Computed properties of YAu4Hg2 (I4/mmm)

YAu4Hg2 was derived from LaAu4Ag2 (I4/mmm) by replacing La by Y, then replacing Ag by Hg.

How was it computed?
VASP relaxed the cell in r2SCAN, with PBE PAW potentials (Y_sv, Au, Hg), a 520 eV cutoff, Gaussian smearing of 0.1 eV. A copy was also relaxed with PBEsol (GPAW), the machine-learned potential PET-OMAD-S and MS2 (VASP).

Computing times, on virtual CPUs of a shared AMD EPYC server
Method | k-points | One run
r2SCAN (VASP) | 9×9×9 | not given
PBEsol (GPAW) | 9×9×9 | 2.7 min on 4 CPUs
MN12-L (VASP) | 9×9×9 | not given
MS2 (VASP) | 9×9×9 | not given
PET-OMAD-S | n/a | under 1 s on 1 CPU
One run is the wall time to compute the 7-atom cell from scratch, at fixed geometry with those k-points, plus any analysis of its bands, orbitals and charges, which differs between methods.

A machine-learned potential finds that this structure, once disturbed, distorts and gains at least 24 meV per atom. Optical values are for the mean permittivity over polarisations, from direct transitions, broadened by 0.1 eV or more, and lack excitons, local fields and phonons. They have a k-mesh of their own (14×14×14), which can leave them a few per cent off. Free electrons have Gaussian fillings of 0.2 eV here, and an assumed damping of 0.1 eV. In tests on known metals, the reflectance of orange or red light was typically 5 points off, but up to 30 in coloured ones such as copper and gold. In tests on known crystals, the index and extinction at 193 nm were typically 0.1 off, and at times 0.6.

Where are the atoms?
data_YAu4Hg2
_symmetry_space_group_name_H-M 'I4/mmm'
_symmetry_Int_Tables_number 139
_cell_length_a 7.208
_cell_length_b 7.208
_cell_length_c 5.523
_cell_angle_alpha 90
_cell_angle_beta 90
_cell_angle_gamma 90
loop_
_atom_site_label
_atom_site_fract_x
_atom_site_fract_y
_atom_site_fract_z
Hg1 0 0.5 0.25
Y1 0 0 0
Au1 0.3052 0.3052 0

What is known of its stability?
At 0 K, PET-OMAD-S finds no imaginary vibration in a supercell of 56 atoms.

What does the calculation predict?
Property | Method and value
Formation energy (eV/atom) | r2SCAN gives −0.328, PBEsol gives −0.360, PET-OMAD-S gives −0.338, MS2 gives −0.354
Volume per atom (Å³) | r2SCAN gives 20.50, PBEsol gives 19.97, PET-OMAD-S gives 19.71, MS2 gives 19.85
Reflectance at 589 nm (%) | r2SCAN gives 63.8, PBEsol gives 64.5
Refractive index at 589 nm | r2SCAN gives 2.67, PBEsol gives 2.38
Extinction coefficient at 193 nm | r2SCAN gives 1.61, PBEsol gives 1.61
Bulk modulus (GPa) | PET-OMAD-S gives 115

It has no band gap in r2SCAN, and the states at the Fermi level are mainly Au p, Au d and Y d.